Tetragonal USn from first principles

USn was modelled from UPb (P4/mmm) by replacing Pb by Sn, then relaxing it anew from a structure of space group I41/amd.

Structure relaxed by PBEsol in our DFT code. Relaxed separately: the hybrid HSE06 (our DFT code).

Computing times, on virtual CPUs of a shared AMD EPYC server
Method | k-points | One run
PBEsol (our DFT code) | 12×12×12 | 2.5 min on 1 CPU
r2SCAN (VASP) | 12×12×12 | not given
HSE06 (our DFT code) | 10×10×10 | 11 min on 16 CPUs
One run is the wall time to compute the 4-atom cell from scratch, at fixed geometry with those k-points, plus any analysis of its bands, orbitals and charges, which differs between methods.

A machine-learned potential finds that this structure, once disturbed, distorts and gains at least 88 meV per atom. In compounds of U, Np and Pu the orbital moment opposes the spin and is usually the larger, so a spin moment doesn't compare with a measured moment. Several 5f metals to which DFT gives moments, such as δ-Pu and UAl2, really have no magnetic order. Spin-orbit coupling is strong in a 5f shell, and a method leaves it out unless its name or settings say otherwise. Spin-orbit coupling splits 5f bands by about 1 eV, so the gaps, masses and densities of states of a method without it are rough. PBEsol: Without a Hubbard U, the 5f levels lie too near the Fermi level, and PBEsol's volumes for magnetic 5f compounds are typically 4 to 5% below the measured ones. HSE06: A partly filled 5f shell can settle in one of several states, which need not be the lowest, nor the same in every cell. HSE06 tends to make a metal's bands too wide and its moments too large, so a GGA is often nearer to measurement. The density of states is a broadened average over interpolated bands, and can be 20% or more from the value at the Fermi level itself. The spins were started parallel, and another order may lie lower.

The crystal is tetragonal (I41/amd). Its primitive cell in extended XYZ format, in Å:
4
Lattice="-4.4091 0 0 0 4.4091 0 2.2046 -2.2046 -4.8587" pbc="T T T"
Sn -2.205 2.205 0
Sn 0 2.205 -2.429
U 0 0 0
U -2.205 0 -2.429

At 0 K, PBEsol finds no imaginary vibration at the zone centre, though the machine-learned potential MACE-MPA-0 finds it unstable, with imaginary vibration at the zone centre (down to 37i cm⁻¹). In PBEsol another structure, of space group R-3m, lies 16 meV/atom lower.

Formation energy (eV/atom): PBEsol gives 0.113
Spin moment per atom (μB): PBEsol gives 1.20, HSE06 gives 1.57
Volume per atom (Å³): PBEsol gives 23.61
Density of states at E_F (states/eV per atom): PBEsol gives 2.27, HSE06 gives 0.62

It has no band gap in PBEsol, and the states at the Fermi level are mainly U f. It has none in HSE06 either. OFR2 in the program VASP has no result, as it failed a test of convergence.